Relaxed structures: BaHgO2

In BaHgO2, every Ba atom was replaced by Sr or Pb. Each began in the structure of BaHgO2, and the atoms and the lattice relaxed within its symmetry.

BaHgO2 (R-3m), relaxed in LDA (ABINIT):
{"group": "R-3m", "cell": {"a": 4.043, "c": 19.097}, "sites": [["Ba", "3b", 0, 0, 0.5], ["Hg", "3a", 0, 0, 0], ["O", "6c", 0, 0, 0.1014]]}

BaHgO2 (R-3m), relaxed in vdW-DF-C09 (SIESTA):
{"group": "R-3m", "cell": {"a": 4.02, "c": 19.5}, "sites": [["Ba", "3b", 0, 0, 0.5], ["Hg", "3a", 0, 0, 0], ["O", "6c", 0, 0, 0.1013]]}

SrHgO2 (R-3m), relaxed in LDA (ABINIT):
{"group": "R-3m", "cell": {"a": 3.746, "c": 18.755}, "sites": [["Hg", "3a", 0, 0, 0], ["O", "6c", 0, 0, 0.1033], ["Sr", "3b", 0, 0, 0.5]]}

SrHgO2 (R-3m), relaxed in vdW-DF-C09 (SIESTA):
{"group": "R-3m", "cell": {"a": 3.754, "c": 19.141}, "sites": [["Hg", "3a", 0, 0, 0], ["O", "6c", 0, 0, 0.1033], ["Sr", "3b", 0, 0, 0.5]]}

PbHgO2 (R-3m), unstable to distortion according to a learned potential, relaxed in PBEsol (VASP) (doubtful):
{"group": "R-3m", "cell": {"a": 3.812, "c": 19.493}, "sites": [["Hg", "3a", 0, 0, 0], ["O", "6c", 0, 0, 0.1017], ["Pb", "3b", 0, 0, 0.5]]}

PbHgO2 (R-3m), unstable to distortion according to a learned potential, relaxed in LDA (ABINIT):
{"group": "R-3m", "cell": {"a": 3.74, "c": 19.312}, "sites": [["Hg", "3a", 0, 0, 0], ["O", "6c", 0, 0, 0.1007], ["Pb", "3b", 0, 0, 0.5]]}

PbHgO2 (R-3m), unstable to distortion according to a learned potential, relaxed in vdW-DF-C09 (SIESTA):
{"group": "R-3m", "cell": {"a": 3.746, "c": 19.827}, "sites": [["Hg", "3a", 0, 0, 0], ["O", "6c", 0, 0, 0.1002], ["Pb", "3b", 0, 0, 0.5]]}

PbHgO2 (R-3m), held on the lattice of BaHgO2, relaxed in PBEsol (VASP):
{"group": "R-3m", "cell": {"a": 4.093, "c": 19.311}, "sites": [["Hg", "3a", 0, 0, 0], ["O", "6c", 0, 0, 0.1037], ["Pb", "3b", 0, 0, 0.5]]}

PbHgO2 (R-3m), held on the lattice of BaHgO2, relaxed in LDA (ABINIT):
{"group": "R-3m", "cell": {"a": 4.043, "c": 19.097}, "sites": [["Hg", "3a", 0, 0, 0], ["O", "6c", 0, 0, 0.1029], ["Pb", "3b", 0, 0, 0.5]]}

PbHgO2 (R-3m), held on the lattice of BaHgO2, relaxed in vdW-DF-C09 (SIESTA):
{"group": "R-3m", "cell": {"a": 4.02, "c": 19.501}, "sites": [["Hg", "3a", 0, 0, 0], ["O", "6c", 0, 0, 0.103], ["Pb", "3b", 0, 0, 0.5]]}
